Relaxed structures: PtPd5

Films of PtPd5 with (11-20) faces were cut to different thicknesses. Each has the bulk's composition, and bare surfaces. The in-plane lattice was held at the bulk's, and all atoms relaxed.

The (11-20) surface of PtPd5 (P-6m2), 4.1 Å film, relaxed in r2SCAN:
18
Lattice="13.9052 0 0 0 4.7421 0 0 0 15.7195" pbc="T T F"
Pd 4.67 2.309 6.54
Pd 9.235 2.309 6.54
Pd 2.34 0.839 6.561
Pd 11.565 0.839 6.561
Pt 6.953 0.887 6.602
Pd 0 2.296 6.565
Pd 2.334 3.195 7.86
Pd 11.571 3.195 7.86
Pt 6.953 3.263 7.86
Pd 0 4.683 7.86
Pd 4.627 4.692 7.86
Pd 9.278 4.692 7.86
Pt 6.953 0.887 9.117
Pd 2.34 0.839 9.159
Pd 11.565 0.839 9.159
Pd 0 2.296 9.154
Pd 4.67 2.309 9.18
Pd 9.235 2.309 9.18

The (11-20) surface of PtPd5 (P-6m2), 4.1 Å film, relaxed in PBEsol:
18
Lattice="13.7478 0 0 0 4.7129 0 0 0 15.7195" pbc="T T F"
Pd 2.312 0.838 6.572
Pd 11.436 0.838 6.572
Pt 6.874 0.875 6.595
Pd 0 2.282 6.576
Pd 4.615 2.294 6.553
Pd 9.133 2.294 6.553
Pd 2.306 3.181 7.86
Pt 6.874 3.233 7.86
Pd 11.441 3.181 7.86
Pd 0 4.653 7.86
Pd 4.58 4.663 7.86
Pd 9.168 4.663 7.86
Pd 2.312 0.838 9.147
Pd 11.436 0.838 9.147
Pt 6.874 0.875 9.125
Pd 0 2.282 9.143
Pd 4.615 2.294 9.167
Pd 9.133 2.294 9.167

The (11-20) surface of PtPd5 (P-6m2), 5.4 Å film, relaxed in r2SCAN:
24
Lattice="13.9052 0 0 0 4.7421 0 0 0 17.0793" pbc="T T F"
Pd 4.636 2.306 6.527
Pd 9.269 2.306 6.527
Pd 2.326 0.818 6.582
Pd 11.579 0.818 6.582
Pd 0 2.316 6.583
Pt 6.953 0.917 6.745
Pt 6.953 3.284 7.507
Pd 2.323 3.18 7.777
Pd 11.582 3.18 7.777
Pd 0 4.703 7.776
Pd 4.642 4.683 7.802
Pd 9.263 4.683 7.802
Pd 2.323 0.809 9.302
Pd 11.582 0.809 9.302
Pd 0 2.332 9.303
Pd 4.642 2.312 9.277
Pd 9.263 2.312 9.277
Pt 6.953 0.912 9.572
Pt 6.953 3.288 10.334
Pd 2.326 3.189 10.497
Pd 11.579 3.189 10.497
Pd 0 4.687 10.496
Pd 4.636 4.677 10.553
Pd 9.269 4.677 10.553

The (11-20) surface of PtPd5 (P-6m2), 5.4 Å film, relaxed in PBEsol:
24
Lattice="13.7478 0 0 0 4.7129 0 0 0 17.0793" pbc="T T F"
Pd 4.573 2.303 6.549
Pd 9.174 2.303 6.549
Pd 2.291 0.807 6.592
Pd 11.456 0.807 6.592
Pd 0 2.297 6.592
Pt 6.874 0.905 6.75
Pt 6.874 3.257 7.561
Pd 2.289 3.154 7.791
Pd 11.459 3.154 7.791
Pd 0 4.669 7.791
Pd 4.578 4.667 7.81
Pd 9.169 4.667 7.81
Pd 2.289 0.798 9.288
Pd 11.459 0.798 9.288
Pd 0 2.312 9.288
Pd 4.578 2.31 9.269
Pd 9.169 2.31 9.269
Pt 6.874 0.9 9.519
Pt 6.874 3.262 10.329
Pd 2.291 3.164 10.487
Pd 11.456 3.164 10.487
Pd 0 4.653 10.488
Pd 4.573 4.66 10.53
Pd 9.174 4.66 10.53

The (11-20) surface of PtPd5 (P-6m2), 6.8 Å film, relaxed in r2SCAN:
30
Lattice="13.9052 0 0 0 4.7421 0 0 0 18.439" pbc="T T F"
Pd 2.319 0.835 6.593
Pd 11.586 0.835 6.593
Pd 0 2.321 6.596
Pd 4.652 2.314 6.559
Pd 9.253 2.314 6.559
Pt 6.953 0.883 6.675
Pd 2.324 3.19 7.8
Pd 11.581 3.19 7.8
Pt 6.953 3.25 7.762
Pd 0 4.699 7.8
Pd 4.62 4.69 7.776
Pd 9.285 4.69 7.776
Pd 2.319 0.799 9.22
Pt 6.953 0.847 9.22
Pd 11.587 0.799 9.22
Pd 0 2.338 9.22
Pd 4.631 2.334 9.22
Pd 9.274 2.334 9.22
Pd 2.324 3.19 10.639
Pd 11.581 3.19 10.639
Pd 0 4.699 10.639
Pt 6.953 3.25 10.677
Pd 4.62 4.69 10.663
Pd 9.285 4.69 10.663
Pd 2.319 0.835 11.846
Pd 11.586 0.835 11.846
Pt 6.953 0.883 11.764
Pd 0 2.321 11.843
Pd 4.652 2.314 11.88
Pd 9.253 2.314 11.88

The (11-20) surface of PtPd5 (P-6m2), 6.8 Å film, relaxed in PBEsol:
30
Lattice="13.7478 0 0 0 4.7129 0 0 0 18.439" pbc="T T F"
Pd 2.29 0.826 6.603
Pd 11.458 0.826 6.603
Pd 0 2.309 6.606
Pd 4.596 2.305 6.574
Pd 9.152 2.305 6.574
Pt 6.874 0.871 6.67
Pd 2.295 3.163 7.811
Pt 6.874 3.219 7.786
Pd 11.453 3.163 7.811
Pd 0 4.676 7.811
Pd 4.567 4.671 7.791
Pd 9.181 4.671 7.791
Pd 2.29 0.786 9.22
Pt 6.874 0.827 9.22
Pd 11.458 0.786 9.22
Pd 0 2.332 9.22
Pd 4.574 2.332 9.22
Pd 9.174 2.332 9.22
Pd 2.295 3.163 10.628
Pd 11.453 3.163 10.628
Pd 0 4.676 10.628
Pd 4.567 4.671 10.648
Pd 9.181 4.671 10.648
Pt 6.874 3.219 10.653
Pd 2.29 0.826 11.836
Pd 11.458 0.826 11.836
Pt 6.874 0.871 11.769
Pd 0 2.309 11.833
Pd 4.596 2.305 11.865
Pd 9.152 2.305 11.865

The (11-20) surface of PtPd5 (P-6m2), 8.2 Å film, relaxed in r2SCAN:
36
Lattice="13.9052 0 0 0 4.7421 0 0 0 19.7988" pbc="T T F"
Pd 4.67 2.324 6.512
Pd 9.235 2.324 6.512
Pd 2.324 0.842 6.56
Pd 11.581 0.842 6.56
Pd 0 2.302 6.566
Pt 6.953 0.904 6.681
Pd 4.616 4.705 7.747
Pd 9.289 4.705 7.747
Pd 2.326 3.177 7.78
Pd 11.58 3.177 7.78
Pt 6.953 3.258 7.83
Pd 0 4.698 7.793
Pd 2.306 0.756 9.231
Pd 11.599 0.756 9.231
Pd 0 2.358 9.225
Pd 4.6 2.354 9.222
Pd 9.305 2.354 9.222
Pt 6.953 0.842 9.269
Pt 6.953 3.213 10.53
Pd 2.306 3.127 10.568
Pd 11.599 3.127 10.568
Pd 0 4.729 10.574
Pd 4.6 4.725 10.576
Pd 9.305 4.725 10.576
Pd 2.326 0.806 12.018
Pd 11.58 0.806 12.018
Pt 6.953 0.887 11.969
Pd 0 2.327 12.006
Pd 4.616 2.334 12.052
Pd 9.289 2.334 12.052
Pt 6.953 3.275 13.117
Pd 2.324 3.213 13.238
Pd 11.581 3.213 13.238
Pd 0 4.673 13.233
Pd 4.67 4.695 13.286
Pd 9.235 4.695 13.286

The (11-20) surface of PtPd5 (P-6m2), 8.2 Å film, relaxed in PBEsol:
36
Lattice="13.7478 0 0 0 4.7129 0 0 0 19.7988" pbc="T T F"
Pd 4.611 2.31 6.545
Pd 9.136 2.31 6.545
Pd 2.296 0.834 6.584
Pd 11.452 0.834 6.584
Pd 0 2.296 6.587
Pt 6.874 0.88 6.673
Pd 2.297 3.159 7.801
Pt 6.874 3.221 7.827
Pd 11.451 3.159 7.801
Pd 0 4.673 7.809
Pd 4.567 4.681 7.778
Pd 9.181 4.681 7.778
Pd 2.28 0.762 9.235
Pd 11.468 0.762 9.235
Pd 0 2.345 9.23
Pd 4.554 2.346 9.229
Pd 9.194 2.346 9.229
Pt 6.874 0.819 9.269
Pt 6.874 3.175 10.53
Pd 2.28 3.119 10.564
Pd 11.468 3.119 10.564
Pd 0 4.701 10.569
Pd 4.554 4.702 10.57
Pd 9.194 4.702 10.57
Pd 2.297 0.802 11.998
Pd 11.451 0.802 11.998
Pt 6.874 0.864 11.972
Pd 0 2.317 11.99
Pd 4.567 2.325 12.021
Pd 9.181 2.325 12.021
Pt 6.874 3.236 13.126
Pd 2.296 3.19 13.214
Pd 11.452 3.19 13.214
Pd 0 4.652 13.211
Pd 4.611 4.667 13.254
Pd 9.136 4.667 13.254
